Trigonal HgMg4S2Te3 from first principles

This crystal was modelled from HgZn4S2Te3 (R3m; itself made from ZnTe by substitution) by replacing Zn by Mg.

r2SCAN: meta-GGA DFT (our DFT code), gave the structure
HSE06: hybrid DFT (our DFT code), at the r2SCAN geometry
PBEsol: plane-wave DFT (our DFT code), relaxed for itself

Computing times, on virtual CPUs of a shared AMD EPYC server
Method | k-points | One run
r2SCAN (our DFT code) | 8×8×8 | 4 min on 1 CPU
r2SCAN (VASP) | 8×8×8 | not given
PBEsol (our DFT code) | 8×8×8 | 2.5 min on 1 CPU
r2SCAN+rVV10 (our DFT code) | 8×8×8 | 70 s on 2 CPUs
MS0 (VASP) | 8×8×8 | not given
HSE06 (our DFT code) | 4×4×4 | 57 s on 4 CPUs
HISS (our DFT code) | 4×4×4 | 50 s on 4 CPUs
One run is the wall time to compute the 10-atom cell from scratch, at fixed geometry with those k-points, plus any analysis of its bands, orbitals and charges, which differs between methods.

Spin-orbit coupling is left out of the properties listed below, though the crystal holds Hg and Te. The formation energy's elemental references include the S8 molecule.

The crystal is trigonal, R3m (No. 160, hexagonal axes), with a = 4.360 Å, c = 53.566 Å. Its sites are S 3a (0, 0, 0.5522), 3a (0, 0, 0.3485); Mg 3a (0, 0, 0.3028), 3a (0, 0, 0.8972), 3a (0, 0, 0.5065), 3a (0, 0, 0.6934); Te 3a (0, 0, 0.9493), 3a (0, 0, 0.1533), 3a (0, 0, 0.7456); Hg 3a (0, 0, 0.1010). Hg has 4 Te at 2.78 to 2.80 Å.

Property | Method and value
Band gap (eV) | r2SCAN gives 0.89, HSE06 gives 1.17, PBEsol gives 0.39
Formation energy (eV/atom) | r2SCAN gives −1.050, PBEsol gives −0.858
Volume per atom (Å³) | r2SCAN gives 29.40, PBEsol gives 28.98
Harmonic-mean electron mass (m_e) | r2SCAN gives 0.157, PBEsol gives 0.101
Harmonic-mean hole mass (m_e) | r2SCAN gives 0.28, PBEsol gives 0.20

In r2SCAN the gap is direct; the valence edge is mainly Te p.

At 0 K, the machine-learned potential MACE-MPA-0 finds no imaginary vibration in a supercell of 40 atoms.